Relaxed structures: ZrW3Si4

A uniaxial stress strained ZrW3Si4 along [010]. Positive strain is tensile. Indices refer to the conventional cell of the ordered crystal (Pmm2). On the hexagonal axes of the simpler crystal in which W and Zr aren't told apart, [010] is of the type <0001>. The atoms and the rest of the lattice relaxed, so that the only stress is the imposed one.

ZrW3Si4 (Pmm2), -0.5% uniaxial strain along [010], relaxed in PBEsol (GPAW):
{"group": "Pmm2", "cell": {"a": 3.101, "b": 7.621, "c": 5.19}, "sites": [["Si", "2g", 0, 0.2532, 0.6209], ["Si", "2h", 0.5, 0.2655, 0.1398], ["W", "1b", 0, 0.5, 0.9673], ["W", "1c", 0.5, 0, 0.4708], ["W", "1d", 0.5, 0.5, 0.4731], ["Zr", "1a", 0, 0, 0.9733]]}

ZrW3Si4 (Pmm2), +0.5% uniaxial strain along [010], relaxed in PBEsol (GPAW):
{"group": "Pmm2", "cell": {"a": 3.088, "b": 7.698, "c": 5.158}, "sites": [["Si", "2g", 0, 0.2532, 0.62], ["Si", "2h", 0.5, 0.2655, 0.1404], ["W", "1b", 0, 0.5, 0.9674], ["W", "1c", 0.5, 0, 0.4712], ["W", "1d", 0.5, 0.5, 0.4733], ["Zr", "1a", 0, 0, 0.9733]]}

ZrW3Si4 (Pmm2), +1% uniaxial strain along [010], relaxed in PBEsol (GPAW):
{"group": "Pmm2", "cell": {"a": 3.079, "b": 7.736, "c": 5.147}, "sites": [["Si", "2g", 0, 0.2533, 0.6198], ["Si", "2h", 0.5, 0.2655, 0.1409], ["W", "1b", 0, 0.5, 0.9673], ["W", "1c", 0.5, 0, 0.4712], ["W", "1d", 0.5, 0.5, 0.4732], ["Zr", "1a", 0, 0, 0.973]]}

ZrW3Si4 (Pmm2), +1% uniaxial strain along [010], other dimensions held, relaxed in PBEsol (GPAW):
{"group": "Pmm2", "cell": {"a": 3.094, "b": 7.736, "c": 5.174}, "sites": [["Si", "2g", 0, 0.2533, 0.6199], ["Si", "2h", 0.5, 0.2658, 0.1408], ["W", "1b", 0, 0.5, 0.9672], ["W", "1c", 0.5, 0, 0.4712], ["W", "1d", 0.5, 0.5, 0.4731], ["Zr", "1a", 0, 0, 0.9731]]}
